Crystal record: BaPb3O4 (Pm)

BaPb3O4 was built from PbO (Pbcm) by replacing 25% of the Pb by Ba in an ordered pattern.

Method
HSE06+D3: hybrid DFT (VASP), gave the structure
r2SCAN+D3(BJ): meta-GGA DFT (VASP), relaxed for itself
SevenNet-l3i5+D3(BJ): machine-learned potential, relaxed for itself

Computing times, on virtual CPUs of a shared Intel Xeon server
Method | k-points | One run
HSE06+D3 (VASP) | 3×3×3 | not given
r2SCAN+D3(BJ) (VASP) | 4×5×5 | not given
MVS (VASP) | 4×5×5 | not given
rSCAN (GPAW) | 4×5×5 | 13 min on 2 CPUs
DSH (VASP) | 2×3×3 | not given
SevenNet-l3i5+D3(BJ) | n/a | under 1 s on 1 CPU
One run is the wall time to compute the 8-atom cell from scratch, at fixed geometry with those k-points, plus any analysis of its bands, orbitals and charges, which differs between methods. One run of DSH (VASP) leaves out the run for its permittivity. Semilocal runs correct the energies, forces and stresses of HSE06+D3 (VASP) for a coarse k-mesh, and a single run's time leaves them out.

A machine-learned potential finds that this structure, once disturbed, distorts and gains at least 9 meV per atom. Spin-orbit coupling is left out of the properties listed below, though the crystal holds Pb. HSE06+D3 (VASP): In tests on layered crystals, this functional mostly had a layer's own lattice within 1%, but put the layers 2 to 3% too far apart. The HSE06+D3 k-mesh is coarse, which can put its gap about 0.05 eV off.

Structure
The crystal is monoclinic, Pm (No. 6), with a = 5.603 Å, b = 4.854 Å, c = 5.765 Å, β = 94.8°. Its sites are O 1a (0.015, 0, 0.841), 1b (0.912, 1/2, 0.127), 1b (0.395, 1/2, 0.864), 1a (0.615, 0, 0.206); Ba 1a (0.509, 0, 0.744); Pb 1b (0.539, 1/2, 0.234), 1b (0.007, 1/2, 0.763), 1a (0.008, 0, 0.221). Ba has 6 O at 2.62 to 3.21 Å; Pb has 4 O at 2.20 to 2.53 Å.

Properties
Property | HSE06+D3 | r2SCAN+D3(BJ) | SevenNet-l3i5+D3(BJ)
Band gap (eV) | 2.91 | 2.33 | n/a
Formation energy (eV/atom) | n/a | −1.721 | −1.537
Volume per atom (Å³) | 19.53 | 19.31 | 19.76
Harmonic-mean electron mass (m_e) | 0.438 | 0.425 | n/a
Harmonic-mean hole mass (m_e) | 0.93 | 0.99 | n/a

In HSE06+D3 the gap is indirect.

Stability
At 0 K, SevenNet-l3i5+D3(BJ) finds it unstable, with imaginary vibration at the zone centre (down to 101i cm⁻¹).